Relaxed structures: TiNb2Pt

In TiNb2Pt, one Ti atom in 8 was replaced by Sc, Hf or W. All runs used one cell of 32 atoms, in which the atoms and the lattice relaxed.

TiNb2Pt (P42/mmc), relaxed in PBEsol (our DFT code):
{"group": "P4_2/mmc", "cell": {"a": 5.098, "c": 5.069}, "sites": [["Nb", "4k", 0.2494, 0.5, 0.5], ["Pt", "2c", 0, 0.5, 0], ["Ti", "2e", 0, 0, 0.25]]}

TiNb2Pt (P42/mmc), relaxed in GAM (VASP):
{"group": "P4_2/mmc", "cell": {"a": 5.161, "c": 5.126}, "sites": [["Nb", "4k", 0.2503, 0.5, 0.5], ["Pt", "2c", 0, 0.5, 0], ["Ti", "2e", 0, 0, 0.25]]}

TiNb2Pt (P42/mmc), relaxed in HSE06 (our DFT code):
{"group": "P4_2/mmc", "cell": {"a": 5.112, "c": 5.102}, "sites": [["Nb", "4k", 0.2497, 0.5, 0.5], ["Pt", "2c", 0, 0.5, 0], ["Ti", "2e", 0, 0, 0.25]]}

Sc substituting for Ti in TiNb2Pt (P42/mmc), 1 in 8, relaxed in r2SCAN (our DFT code):
{"group": "I-4m2", "cell": {"a": 10.279, "c": 10.277}, "sites": [["Nb", "16j", 0.1249, 0.2513, 0.3742], ["Nb", "16j", 0.1251, 0.2502, 0.8753], ["Pt", "8i", 0, 0.2507, 0.1241], ["Pt", "8i", 0, 0.2514, 0.6262], ["Sc", "2b", 0, 0, 0.5], ["Ti", "2a", 0, 0, 0], ["Ti", "2c", 0, 0.5, 0.25], ["Ti", "2d", 0, 0.5, 0.75], ["Ti", "4e", 0, 0, 0.2407], ["Ti", "4f", 0, 0.5, 0.5005]]}

Sc substituting for Ti in TiNb2Pt (P42/mmc), 1 in 8, relaxed in PBEsol (our DFT code):
{"group": "I-4m2", "cell": {"a": 10.215, "c": 10.169}, "sites": [["Nb", "16j", 0.1249, 0.2514, 0.3744], ["Nb", "16j", 0.125, 0.2501, 0.8752], ["Pt", "8i", 0, 0.2505, 0.1242], ["Pt", "8i", 0, 0.2517, 0.626], ["Sc", "2b", 0, 0, 0.5], ["Ti", "2a", 0, 0, 0], ["Ti", "2c", 0, 0.5, 0.25], ["Ti", "2d", 0, 0.5, 0.75], ["Ti", "4e", 0, 0, 0.2413], ["Ti", "4f", 0, 0.5, 0.5004]]}

Sc substituting for Ti in TiNb2Pt (P42/mmc), 1 in 8, relaxed in GAM (VASP):
{"group": "I-4m2", "cell": {"a": 10.345, "c": 10.281}, "sites": [["Nb", "16j", 0.1253, 0.2499, 0.8752], ["Nb", "16j", 0.1255, 0.2516, 0.3743], ["Pt", "8i", 0, 0.2502, 0.1243], ["Pt", "8i", 0, 0.2518, 0.6259], ["Sc", "2b", 0, 0, 0.5], ["Ti", "2a", 0, 0, 0], ["Ti", "2c", 0, 0.5, 0.25], ["Ti", "2d", 0, 0.5, 0.75], ["Ti", "4e", 0, 0, 0.2435], ["Ti", "4f", 0, 0.5, 0.5001]]}

Sc substituting for Ti in TiNb2Pt (P42/mmc), 1 in 8, relaxed in HSE06 (our DFT code):
{"group": "I-4m2", "cell": {"a": 10.24, "c": 10.249}, "sites": [["Nb", "16j", 0.1249, 0.2512, 0.3742], ["Nb", "16j", 0.1254, 0.2506, 0.8754], ["Pt", "8i", 0, 0.2508, 0.6265], ["Pt", "8i", 0, 0.2508, 0.124], ["Sc", "2b", 0, 0, 0.5], ["Ti", "2a", 0, 0, 0], ["Ti", "2c", 0, 0.5, 0.25], ["Ti", "2d", 0, 0.5, 0.75], ["Ti", "4e", 0, 0, 0.2388], ["Ti", "4f", 0, 0.5, 0.5007]]}

Hf substituting for Ti in TiNb2Pt (P42/mmc), 1 in 8, relaxed in r2SCAN (our DFT code):
{"group": "I-4m2", "cell": {"a": 10.283, "c": 10.277}, "sites": [["Hf", "2b", 0, 0, 0.5], ["Nb", "16j", 0.1246, 0.2503, 0.8749], ["Nb", "16j", 0.1251, 0.2515, 0.3741], ["Pt", "8i", 0, 0.25, 0.1243], ["Pt", "8i", 0, 0.2521, 0.6258], ["Ti", "2a", 0, 0, 0], ["Ti", "2c", 0, 0.5, 0.25], ["Ti", "2d", 0, 0.5, 0.75], ["Ti", "4e", 0, 0, 0.2423], ["Ti", "4f", 0, 0.5, 0.5001]]}

Hf substituting for Ti in TiNb2Pt (P42/mmc), 1 in 8, relaxed in PBEsol (our DFT code):
{"group": "I-4m2", "cell": {"a": 10.218, "c": 10.176}, "sites": [["Hf", "2b", 0, 0, 0.5], ["Nb", "16j", 0.1246, 0.2502, 0.8749], ["Nb", "16j", 0.1251, 0.2516, 0.3742], ["Pt", "8i", 0, 0.2499, 0.1244], ["Pt", "8i", 0, 0.2522, 0.6258], ["Ti", "2a", 0, 0, 0], ["Ti", "2c", 0, 0.5, 0.25], ["Ti", "2d", 0, 0.5, 0.75], ["Ti", "4e", 0, 0, 0.2423], ["Ti", "4f", 0, 0.5, 0.5001]]}

Hf substituting for Ti in TiNb2Pt (P42/mmc), 1 in 8, relaxed in GAM (VASP):
{"group": "I-4m2", "cell": {"a": 10.345, "c": 10.291}, "sites": [["Hf", "2b", 0, 0, 0.5], ["Nb", "16j", 0.1251, 0.2503, 0.875], ["Nb", "16j", 0.1254, 0.2513, 0.3742], ["Pt", "8i", 0, 0.25, 0.1244], ["Pt", "8i", 0, 0.2515, 0.6257], ["Ti", "2a", 0, 0, 0], ["Ti", "2c", 0, 0.5, 0.25], ["Ti", "2d", 0, 0.5, 0.75], ["Ti", "4e", 0, 0, 0.2427], ["Ti", "4f", 0, 0.5, 0.5001]]}

Hf substituting for Ti in TiNb2Pt (P42/mmc), 1 in 8, relaxed in HSE06 (our DFT code):
{"group": "I-4m2", "cell": {"a": 10.247, "c": 10.244}, "sites": [["Hf", "2b", 0, 0, 0.5], ["Nb", "16j", 0.1247, 0.2504, 0.8749], ["Nb", "16j", 0.1252, 0.2516, 0.3742], ["Pt", "8i", 0, 0.2499, 0.1243], ["Pt", "8i", 0, 0.2523, 0.626], ["Ti", "2a", 0, 0, 0], ["Ti", "2c", 0, 0.5, 0.25], ["Ti", "2d", 0, 0.5, 0.75], ["Ti", "4e", 0, 0, 0.2414], ["Ti", "4f", 0, 0.5, 0.5001]]}

W substituting for Ti in TiNb2Pt (P42/mmc), 1 in 8, relaxed in r2SCAN (our DFT code):
{"group": "I-4m2", "cell": {"a": 10.251, "c": 10.245}, "sites": [["Nb", "16j", 0.1244, 0.2482, 0.376], ["Nb", "16j", 0.1246, 0.2499, 0.8757], ["Pt", "8i", 0, 0.2494, 0.1261], ["Pt", "8i", 0, 0.252, 0.6275], ["Ti", "2a", 0, 0, 0], ["Ti", "2c", 0, 0.5, 0.25], ["Ti", "2d", 0, 0.5, 0.75], ["Ti", "4e", 0, 0, 0.2537], ["Ti", "4f", 0, 0.5, 0.0005], ["W", "2b", 0, 0, 0.5]]}

W substituting for Ti in TiNb2Pt (P42/mmc), 1 in 8, relaxed in PBEsol (our DFT code):
{"group": "I-4m2", "cell": {"a": 10.188, "c": 10.148}, "sites": [["Nb", "16j", 0.1245, 0.2483, 0.3759], ["Nb", "16j", 0.1246, 0.2499, 0.8757], ["Pt", "8i", 0, 0.2496, 0.126], ["Pt", "8i", 0, 0.2519, 0.6272], ["Ti", "2a", 0, 0, 0], ["Ti", "2c", 0, 0.5, 0.25], ["Ti", "2d", 0, 0.5, 0.75], ["Ti", "4e", 0, 0, 0.2531], ["Ti", "4f", 0, 0.5, 0.0005], ["W", "2b", 0, 0, 0.5]]}

W substituting for Ti in TiNb2Pt (P42/mmc), 1 in 8, relaxed in GAM (VASP):
{"group": "I-4m2", "cell": {"a": 10.308, "c": 10.256}, "sites": [["Nb", "16j", 0.1247, 0.2479, 0.3757], ["Nb", "16j", 0.1251, 0.2501, 0.8755], ["Pt", "8i", 0, 0.2501, 0.1258], ["Pt", "8i", 0, 0.2503, 0.6264], ["Ti", "2a", 0, 0, 0], ["Ti", "2c", 0, 0.5, 0.25], ["Ti", "2d", 0, 0.5, 0.75], ["Ti", "4e", 0, 0, 0.252], ["Ti", "4f", 0, 0.5, 0.0001], ["W", "2b", 0, 0, 0.5]]}

W substituting for Ti in TiNb2Pt (P42/mmc), 1 in 8, relaxed in HSE06 (our DFT code):
{"group": "I-4m2", "cell": {"a": 10.215, "c": 10.209}, "sites": [["Nb", "16j", 0.1245, 0.2481, 0.376], ["Nb", "16j", 0.1247, 0.25, 0.8756], ["Pt", "8i", 0, 0.2492, 0.1258], ["Pt", "8i", 0, 0.2518, 0.6276], ["Ti", "2a", 0, 0, 0], ["Ti", "2c", 0, 0.5, 0.25], ["Ti", "2d", 0, 0.5, 0.75], ["Ti", "4e", 0, 0, 0.253], ["Ti", "4f", 0, 0.5, 0.0005], ["W", "2b", 0, 0, 0.5]]}
